Crystal record: CoNiO3 (R3c)

This crystal was modelled from Ni2O3 (C2/c; itself made from V2O3 by substitution) by replacing 50% of the Ni by Co in an ordered pattern.

Structure relaxed by PBE in a DFT program. Relaxed separately: the machine-learned potential SevenNet-l3i5.

Computing times, on virtual CPUs of a shared Intel Xeon (Granite Rapids) server
Method | k-points | One run
PBE | 8×8×8 | 2.4 min on 2 CPUs
HSE06 | 4×4×4 | 4.3 min on 2 CPUs
SevenNet-l3i5 | n/a | under 1 s on 1 CPU
One run is the wall time to compute the 10-atom cell from scratch, at fixed geometry with those k-points, plus any analysis of its bands, orbitals and charges, which differs between methods.

The spins were started parallel, and another order may lie lower.

Trigonal, R3c (No. 161, hexagonal axes), with a = 4.850 Å, c = 13.136 Å
O 18b (0.0079, 0.3075, 0.2499)
Ni 6a (0, 0, 0.3487)
Co 6a (0, 0, 0.1516)

Co has 6 O at 1.89 to 1.96 Å; Ni has 6 O at 1.94 to 1.96 Å.

Property | PBE | SevenNet-l3i5
Formation energy (eV/atom) | −0.910 | n/a
Spin moment per atom (μB) | 0.20 | n/a
Volume per atom (Å³) | 8.92 | 9.20
Bulk modulus (GPa) | n/a | 174

It has no band gap in PBE. r2SCAN in a DFT program has no result, as its electronic state failed the program's own checks.

At 0 K, SevenNet-l3i5 finds no imaginary vibration in a supercell of 80 atoms. Its PBE energy of mixing from Ni2O3 and Co2O3 in the R-3c structure is −7 meV/atom.